Relaxed structures: MgCd2Zn4O7

One point defect at a time was put into MgCd2Zn4O7: O vacancy (site 4 of 7); Cd vacancy (site 2 of 2). The perfect cell has 42 atoms. Its lattice was held, and the atoms relaxed.

MgCd2Zn4O7 (Cm), relaxed in r2SCAN:
{"group": "Cm", "cell": {"a": 10.324, "b": 3.083, "c": 9.423, "beta": 96.0}, "sites": [["Cd", "2a", 0.1445, 0, 0.5678], ["Cd", "2a", 0.4965, 0.5, 0.0013], ["Mg", "2a", 0.2154, 0.5, 0.8588], ["O", "2a", 0.0745, 0, 0.7866], ["O", "2a", 0.1558, 0.5, 0.079], ["O", "2a", 0.2143, 0, 0.3482], ["O", "2a", 0.3002, 0.5, 0.6544], ["O", "2a", 0.3404, 0, 0.9248], ["O", "2a", 0.4297, 0.5, 0.2235], ["O", "2a", 0.4856, 0, 0.491], ["Zn", "2a", 0.0715, 0.5, 0.2831], ["Zn", "2a", 0.2845, 0, 0.1455], ["Zn", "2a", 0.3584, 0.5, 0.4234], ["Zn", "2a", 0.4287, 0, 0.7124]]}

MgCd2Zn4O7 (Cm), relaxed in r2SCAN+D3(BJ):
{"group": "Cm", "cell": {"a": 10.283, "b": 3.071, "c": 9.379, "beta": 95.94}, "sites": [["Cd", "2a", 0.1442, 0, 0.5678], ["Cd", "2a", 0.4967, 0.5, 0.0016], ["Mg", "2a", 0.2152, 0.5, 0.8587], ["O", "2a", 0.0747, 0, 0.7867], ["O", "2a", 0.1562, 0.5, 0.0786], ["O", "2a", 0.2141, 0, 0.3479], ["O", "2a", 0.3002, 0.5, 0.6537], ["O", "2a", 0.3407, 0, 0.9239], ["O", "2a", 0.4294, 0.5, 0.2236], ["O", "2a", 0.4855, 0, 0.4909], ["Zn", "2a", 0.0714, 0.5, 0.2835], ["Zn", "2a", 0.2849, 0, 0.1456], ["Zn", "2a", 0.3577, 0.5, 0.4243], ["Zn", "2a", 0.4288, 0, 0.7131]]}

A neutral O vacancy (site 4 of 7) in MgCd2Zn4O7 (Cm), 42-atom cell, relaxed in r2SCAN:
41
Lattice="5.1618 -4.6245 -0.0127 -5.1618 -4.6245 0.0127 0.9614 0 -9.3739" pbc="T T T"
Cd 1.227 -5.964 -9.3
Cd 1.227 -3.285 -9.3
O 2.531 -7.706 -8.676
O 2.531 -1.543 -8.676
Mg -1.377 -4.625 -8.066
Mg 3.901 -6.276 -8.042
Mg 3.901 -2.973 -8.042
O 5.06 -4.625 -7.456
O 0.002 -6.144 -7.368
O 0.002 -3.105 -7.368
Zn 1.451 -7.7 -6.681
Zn 1.451 -1.549 -6.681
Zn 1.378 -4.625 -6.584
O 2.736 -6.131 -6.265
O 2.736 -3.118 -6.265
O -2.436 -4.625 -6.18
Cd -0.967 -6.177 -5.303
Cd 4.203 -4.625 -5.329
Cd -0.967 -3.072 -5.303
O 0.654 -7.71 -4.725
O 0.654 -1.539 -4.725
O 0.642 -4.625 -4.627
Zn -3.343 -4.625 -3.956
Zn 1.822 -6.186 -3.932
Zn 1.822 -3.063 -3.932
O -1.924 -6.181 -3.275
O -1.924 -3.068 -3.275
O 3.244 -4.625 -3.227
Zn -0.528 -7.707 -2.569
Zn -0.512 -4.625 -2.588
Zn -0.528 -1.542 -2.569
O 0.846 -6.238 -2.151
O 0.846 -3.011 -2.151
O -4.294 -4.625 -2.12
Zn -2.808 -6.162 -1.346
Zn 2.365 -4.625 -1.319
Zn -2.808 -3.087 -1.346
O -1.606 -4.625 -0.779
O -1.557 -7.694 -0.681
O -1.557 -1.555 -0.681
Cd -5.118 -4.625 0.001

A neutral O vacancy (site 4 of 7) in MgCd2Zn4O7 (Cm), 42-atom cell, relaxed in PBEsol:
41
Lattice="5.1547 -4.6233 -0.0095 -5.1547 -4.6233 0.0095 0.9542 0 -9.3495" pbc="T T T"
Cd 1.22 -5.962 -9.277
Cd 1.22 -3.285 -9.277
O 2.512 -7.701 -8.645
O 2.512 -1.546 -8.645
Mg 3.891 -6.269 -8.016
Mg -1.376 -4.623 -8.044
Mg 3.891 -2.978 -8.016
O 5.055 -4.623 -7.43
O 0.001 -6.139 -7.348
O 0.001 -3.108 -7.348
Zn 1.442 -7.7 -6.667
Zn 1.442 -1.547 -6.667
Zn 1.365 -4.623 -6.568
O 2.725 -6.124 -6.241
O -2.436 -4.623 -6.155
O 2.725 -3.122 -6.241
Cd -0.968 -6.177 -5.286
Cd 4.195 -4.623 -5.307
Cd -0.968 -3.07 -5.286
O 0.652 -7.708 -4.715
O 0.652 -1.538 -4.715
O 0.638 -4.623 -4.605
Zn -3.33 -4.623 -3.96
Zn 1.826 -6.185 -3.932
Zn 1.826 -3.062 -3.932
O -1.921 -6.181 -3.266
O -1.921 -3.066 -3.266
O 3.237 -4.623 -3.215
Zn -0.528 -7.707 -2.565
Zn -0.507 -4.623 -2.584
Zn -0.528 -1.54 -2.565
O 0.846 -6.239 -2.144
O -4.288 -4.623 -2.123
O 0.846 -3.008 -2.144
Zn -2.811 -6.162 -1.347
Zn 2.356 -4.623 -1.32
Zn -2.811 -3.085 -1.347
O -1.61 -4.623 -0.781
O -1.563 -7.695 -0.68
O -1.563 -1.552 -0.68
Cd -5.109 -4.623 -0.007

A neutral O vacancy (site 4 of 7) in MgCd2Zn4O7 (Cm), 42-atom cell, relaxed in r2SCAN+D3(BJ):
41
Lattice="5.1413 -4.6072 -0.0097 -5.1413 -4.6072 0.0097 0.9522 0 -9.3305" pbc="T T T"
Cd 1.212 -5.943 -9.259
Cd 1.212 -3.272 -9.259
O 2.509 -7.678 -8.624
O 2.509 -1.536 -8.624
Mg 3.871 -6.248 -8.004
Mg -1.378 -4.607 -8.03
Mg 3.871 -2.966 -8.004
O 5.031 -4.607 -7.415
O -0.009 -6.123 -7.334
O -0.009 -3.091 -7.334
Zn 1.432 -7.673 -6.656
Zn 1.432 -1.541 -6.656
Zn 1.365 -4.607 -6.565
O 2.713 -6.109 -6.221
O 2.713 -3.106 -6.221
O -2.439 -4.607 -6.14
Cd -0.965 -6.153 -5.28
Cd 4.184 -4.607 -5.299
Cd -0.965 -3.062 -5.28
O 0.643 -7.681 -4.691
O 0.643 -1.533 -4.691
O 0.633 -4.607 -4.601
Zn 1.825 -6.161 -3.926
Zn -3.319 -4.607 -3.95
Zn 1.825 -3.054 -3.926
O -1.91 -6.156 -3.258
O -1.91 -3.058 -3.258
O 3.233 -4.607 -3.21
Zn -0.517 -7.677 -2.569
Zn -0.504 -4.607 -2.584
Zn -0.517 -1.537 -2.569
O 0.855 -6.212 -2.139
O -4.268 -4.607 -2.114
O 0.855 -3.003 -2.139
Zn -2.799 -6.139 -1.345
Zn 2.35 -4.607 -1.313
Zn -2.799 -3.075 -1.345
O -1.599 -4.607 -0.77
O -1.548 -7.661 -0.677
O -1.548 -1.554 -0.677
Cd -5.101 -4.607 -0.008

A neutral Cd vacancy (site 2 of 2) in MgCd2Zn4O7 (Cm), 42-atom cell, spin-polarized, relaxed in r2SCAN:
41
Lattice="5.1618 -4.6245 -0.0127 -5.1618 -4.6245 0.0127 0.9614 0 -9.3739" pbc="T T T"
Cd 1.002 -6.187 -9.363
Cd 1.002 -3.062 -9.363
O 2.606 -7.704 -8.814
O 2.606 -1.545 -8.814
O 2.538 -4.625 -8.644
Mg 3.737 -6.149 -7.962
Mg -1.406 -4.625 -8.03
Mg 3.737 -3.1 -7.962
O -0.067 -6.18 -7.38
O 5.203 -4.625 -7.382
O -0.067 -3.069 -7.38
Zn 1.507 -4.625 -6.606
Zn 1.271 -7.783 -6.538
Zn 1.271 -1.466 -6.538
O 2.579 -6.267 -6.183
O 2.579 -2.982 -6.183
O -2.464 -4.625 -6.093
Cd -0.972 -6.262 -5.321
Cd -0.972 -2.987 -5.321
O 0.567 -4.625 -4.639
O 0.674 -7.636 -4.515
O 0.674 -1.613 -4.515
Zn 1.932 -6.103 -4.019
Zn -3.346 -4.625 -3.988
Zn 1.932 -3.146 -4.019
O 3.223 -4.625 -3.282
O -1.85 -6.155 -3.241
O -1.85 -3.094 -3.241
Zn -0.459 -7.76 -2.749
Zn -0.436 -4.625 -2.666
Zn -0.459 -1.489 -2.749
O 0.964 -6.138 -2.076
O -4.207 -4.625 -2.097
O 0.964 -3.111 -2.076
Zn -2.768 -6.183 -1.366
Zn 2.376 -4.625 -1.385
Zn -2.768 -3.066 -1.366
O -1.488 -7.728 -0.791
O -1.474 -4.625 -0.756
O -1.488 -1.521 -0.791
Cd -5.113 -4.625 0.006

A neutral Cd vacancy (site 2 of 2) in MgCd2Zn4O7 (Cm), 42-atom cell, spin-polarized, relaxed in PBEsol:
41
Lattice="5.1547 -4.6233 -0.0095 -5.1547 -4.6233 0.0095 0.9542 0 -9.3495" pbc="T T T"
Cd 0.997 -6.185 -9.34
Cd 0.997 -3.061 -9.34
O 2.598 -7.7 -8.794
O 2.598 -1.546 -8.794
O 2.533 -4.623 -8.629
Mg -1.408 -4.623 -8.008
Mg 3.731 -6.149 -7.94
Mg 3.731 -3.098 -7.94
O -0.065 -6.174 -7.359
O 5.195 -4.623 -7.356
O -0.065 -3.073 -7.359
Zn 1.486 -4.623 -6.592
Zn 1.263 -7.779 -6.52
Zn 1.263 -1.468 -6.52
O 2.567 -6.268 -6.162
O 2.567 -2.979 -6.162
O -2.465 -4.623 -6.072
Cd -0.974 -6.261 -5.305
Cd -0.974 -2.985 -5.305
O 0.556 -4.623 -4.629
O 0.668 -7.631 -4.495
O 0.668 -1.616 -4.495
Zn 1.93 -6.101 -4.014
Zn -3.336 -4.623 -3.984
Zn 1.93 -3.146 -4.014
O 3.209 -4.623 -3.272
O -1.852 -6.146 -3.233
O -1.852 -3.1 -3.233
Zn -0.461 -7.758 -2.735
Zn -0.437 -4.623 -2.658
Zn -0.461 -1.489 -2.735
O 0.961 -6.136 -2.07
O -4.198 -4.623 -2.091
O 0.961 -3.111 -2.07
Zn -2.77 -6.18 -1.367
Zn 2.367 -4.623 -1.381
Zn -2.77 -3.067 -1.367
O -1.481 -7.726 -0.801
O -1.468 -4.623 -0.756
O -1.481 -1.521 -0.801
Cd -5.104 -4.623 0.007

A neutral Cd vacancy (site 2 of 2) in MgCd2Zn4O7 (Cm), 42-atom cell, spin-polarized, relaxed in r2SCAN+D3(BJ):
41
Lattice="5.1413 -4.6072 -0.0097 -5.1413 -4.6072 0.0097 0.9522 0 -9.3305" pbc="T T T"
Cd 0.99 -6.163 -9.325
Cd 0.99 -3.051 -9.325
O 2.581 -7.675 -8.751
O 2.581 -1.539 -8.751
O 2.517 -4.607 -8.599
Mg -1.404 -4.607 -7.991
Mg 3.721 -6.123 -7.925
Mg 3.721 -3.091 -7.925
O -0.065 -6.154 -7.346
O 5.171 -4.607 -7.341
O -0.065 -3.061 -7.346
Zn 1.491 -4.607 -6.588
Zn 1.27 -7.752 -6.521
Zn 1.27 -1.462 -6.521
O 2.571 -6.237 -6.145
O -2.451 -4.607 -6.065
O 2.571 -2.977 -6.145
Cd -0.965 -6.242 -5.297
Cd -0.965 -2.973 -5.297
O 0.561 -4.607 -4.615
O 0.671 -7.612 -4.5
O 0.671 -1.602 -4.5
Zn 1.931 -6.08 -4.01
Zn -3.327 -4.607 -3.979
Zn 1.931 -3.135 -4.01
O 3.217 -4.607 -3.266
O -1.845 -6.132 -3.226
O -1.845 -3.082 -3.226
Zn -0.458 -7.732 -2.741
Zn -0.437 -4.607 -2.659
Zn -0.458 -1.482 -2.741
O 0.958 -6.119 -2.07
O -4.189 -4.607 -2.085
O 0.958 -3.095 -2.07
Zn -2.766 -6.159 -1.359
Zn 2.362 -4.607 -1.377
Zn -2.766 -3.056 -1.359
O -1.494 -7.698 -0.775
O -1.494 -1.517 -0.775
O -1.479 -4.607 -0.749
Cd -5.098 -4.607 0.004
